Relaxed structures: TiSi5C6

In TiSi5C6, every Ti atom was replaced by Zr or Hf. Each began in the structure of TiSi5C6, and the atoms and the lattice relaxed within its symmetry.

TiSi5C6 (P3m1), relaxed in PBE (VASP):
{"group": "P3m1", "cell": {"a": 3.124, "c": 15.515}, "sites": [["C", "1a", 0, 0, 0.1234], ["C", "1a", 0, 0, 0.6358], ["C", "1b", "1/3", "2/3", 0.2859], ["C", "1b", "1/3", "2/3", 0.96], ["C", "1c", "2/3", "1/3", 0.4479], ["C", "1c", "2/3", "1/3", 0.7975], ["Si", "1a", 0, 0, 0.0003], ["Si", "1b", "1/3", "2/3", 0.1632], ["Si", "1b", "1/3", "2/3", 0.8373], ["Si", "1c", "2/3", "1/3", 0.3263], ["Si", "1c", "2/3", "1/3", 0.6742], ["Ti", "1a", 0, 0, 0.502]]}

TiSi5C6 (P3m1), relaxed in LDA (Quantum ESPRESSO):
{"group": "P3m1", "cell": {"a": 3.085, "c": 15.316}, "sites": [["C", "1a", 0, 0, 0.1234], ["C", "1a", 0, 0, 0.6356], ["C", "1b", "1/3", "2/3", 0.2862], ["C", "1b", "1/3", "2/3", 0.9599], ["C", "1c", "2/3", "1/3", 0.4484], ["C", "1c", "2/3", "1/3", 0.7972], ["Si", "1a", 0, 0, 0.0002], ["Si", "1b", "1/3", "2/3", 0.1633], ["Si", "1b", "1/3", "2/3", 0.837], ["Si", "1c", "2/3", "1/3", 0.3266], ["Si", "1c", "2/3", "1/3", 0.6737], ["Ti", "1a", 0, 0, 0.5024]]}

ZrSi5C6 (P3m1), unstable to distortion according to a learned potential, relaxed in PBE (VASP):
{"group": "P3m1", "cell": {"a": 3.159, "c": 15.843}, "sites": [["C", "1a", 0, 0, 0.1214], ["C", "1a", 0, 0, 0.6446], ["C", "1b", "1/3", "2/3", 0.2802], ["C", "1b", "1/3", "2/3", 0.9618], ["C", "1c", "2/3", "1/3", 0.4376], ["C", "1c", "2/3", "1/3", 0.803], ["Si", "1a", 0, 0, 0.0006], ["Si", "1b", "1/3", "2/3", 0.1598], ["Si", "1b", "1/3", "2/3", 0.8413], ["Si", "1c", "2/3", "1/3", 0.319], ["Si", "1c", "2/3", "1/3", 0.6819], ["Zr", "1a", 0, 0, 0.5026]]}

HfSi5C6 (P3m1), unstable to distortion according to a learned potential, relaxed in PBE (VASP):
{"group": "P3m1", "cell": {"a": 3.158, "c": 15.784}, "sites": [["C", "1a", 0, 0, 0.1218], ["C", "1a", 0, 0, 0.6431], ["C", "1b", "1/3", "2/3", 0.2812], ["C", "1b", "1/3", "2/3", 0.9615], ["C", "1c", "2/3", "1/3", 0.4393], ["C", "1c", "2/3", "1/3", 0.8022], ["Hf", "1a", 0, 0, 0.5021], ["Si", "1a", 0, 0, 0.0006], ["Si", "1b", "1/3", "2/3", 0.1604], ["Si", "1b", "1/3", "2/3", 0.8407], ["Si", "1c", "2/3", "1/3", 0.3203], ["Si", "1c", "2/3", "1/3", 0.6807]]}

HfSi5C6 (P3m1), unstable to distortion according to a learned potential, relaxed in LDA (Quantum ESPRESSO):
{"group": "P3m1", "cell": {"a": 3.118, "c": 15.602}, "sites": [["C", "1a", 0, 0, 0.1217], ["C", "1a", 0, 0, 0.6435], ["C", "1b", "1/3", "2/3", 0.281], ["C", "1b", "1/3", "2/3", 0.9615], ["C", "1c", "2/3", "1/3", 0.439], ["C", "1c", "2/3", "1/3", 0.8022], ["Hf", "1a", 0, 0, 0.5026], ["Si", "1a", 0, 0, 0.0005], ["Si", "1b", "1/3", "2/3", 0.1602], ["Si", "1b", "1/3", "2/3", 0.8407], ["Si", "1c", "2/3", "1/3", 0.32], ["Si", "1c", "2/3", "1/3", 0.6808]]}
